Relaxed structures: LaPtInSi2

The amount of Ge in LaPtInSi2 was varied, by putting it in place of one Si atom (site 3 of 4) in cells of 20 and 10 atoms. In each cell the atoms and the lattice relaxed.

Ge substituting for Si (site 3 of 4) in LaPtInSi2 (Pmm2), 12.5% Ge, relaxed in PBE (GPAW):
20
Lattice="-4.4936 4.4378 0 4.4936 4.4378 0 0 -4.4378 -10.4467" pbc="T T T"
In -2.269 2.219 -10.385
In 2.269 2.219 -10.385
Pt 0 -4.298 -10.333
Pt 0 -0.14 -10.333
Si -2.247 0 -8.887
Si 2.247 0 -8.887
La 0 2.219 -7.884
La 0 -2.219 -7.829
Pt -2.247 0 -6.448
Pt 2.247 0 -6.448
Si 0 0.024 -5.436
Si -2.228 2.219 -5.382
Si 2.228 2.219 -5.382
Si 0 4.414 -5.436
In 0 2.219 -3.86
In 0 6.657 -3.926
La -2.247 4.438 -2.753
La 2.247 4.438 -2.753
Si 0 2.219 -1.304
Ge 0 6.657 -1.308

Ge substituting for Si (site 3 of 4) in LaPtInSi2 (Pmm2), 25% Ge, relaxed in PBE (GPAW):
10
Lattice="0 -4.4427 0 -4.4934 0 0 0 0 -10.5282" pbc="T T T"
In -2.247 -2.221 -10.449
Pt 0 0 -10.317
Si -2.247 0 -8.944
La 0 -2.221 -7.908
Pt -2.247 0 -6.501
Si 0 0 -5.498
Si -2.247 -2.221 -5.437
In 0 -2.221 -3.961
La -2.247 0 -2.807
Ge 0 -2.221 -1.347
